Relaxed structures: Ge3SiC2

In Ge3SiC2 at 3 GPa, every Ge atom was replaced by Sn or Pb. Each began in the structure of Ge3SiC2, and the atoms and the lattice relaxed at 3 GPa within its symmetry.

Ge3SiC2 (P3m1), at 3 GPa, relaxed in PBE:
{"group": "P3m1", "cell": {"a": 3.096, "c": 10.805}, "sites": [["C", "1b", "1/3", "2/3", 0.9637], ["C", "1c", "2/3", "1/3", 0.7121], ["Ge", "1a", 0, 0, 0.2509], ["Ge", "1b", "1/3", "2/3", 0.7767], ["Ge", "1c", "2/3", "1/3", 0.5267], ["Si", "1a", 0, 0, 0.0199]]}

Sn3SiC2 (P3m1), at 3 GPa, relaxed in PBE:
{"group": "P3m1", "cell": {"a": 3.288, "c": 11.807}, "sites": [["C", "1b", "1/3", "2/3", 0.9724], ["C", "1c", "2/3", "1/3", 0.7078], ["Si", "1a", 0, 0, 0.0187], ["Sn", "1a", 0, 0, 0.2471], ["Sn", "1b", "1/3", "2/3", 0.7823], ["Sn", "1c", "2/3", "1/3", 0.5217]]}

Pb3SiC2 (P3m1), at 3 GPa, relaxed in PBE:
{"group": "P3m1", "cell": {"a": 3.356, "c": 12.365}, "sites": [["C", "1b", "1/3", "2/3", 0.9803], ["C", "1c", "2/3", "1/3", 0.7018], ["Pb", "1a", 0, 0, 0.2458], ["Pb", "1b", "1/3", "2/3", 0.7865], ["Pb", "1c", "2/3", "1/3", 0.5145], ["Si", "1a", 0, 0, 0.021]]}
